Relaxed structures: PtSe2

Biaxial strain was applied to PtSe2 in the (0001) plane. Positive strain is tensile. The atoms and the rest of the lattice relaxed, so that the only stress is the imposed one.

PtSe2 (P-3m1), +3% biaxial strain in the (0001) plane, relaxed in PBE+D3(BJ) (VASP):
{"group": "P-3m1", "cell": {"a": 3.885, "c": 4.634}, "sites": [["Pt", "1a", 0, 0, 0], ["Se", "2d", "1/3", "2/3", 0.2631]]}

PtSe2 (P-3m1), +3% biaxial strain in the (0001) plane, other dimensions held, relaxed in PBE+D3(BJ) (VASP):
{"group": "P-3m1", "cell": {"a": 3.885, "c": 4.817}, "sites": [["Pt", "1a", 0, 0, 0], ["Se", "2d", "1/3", "2/3", 0.2558]]}
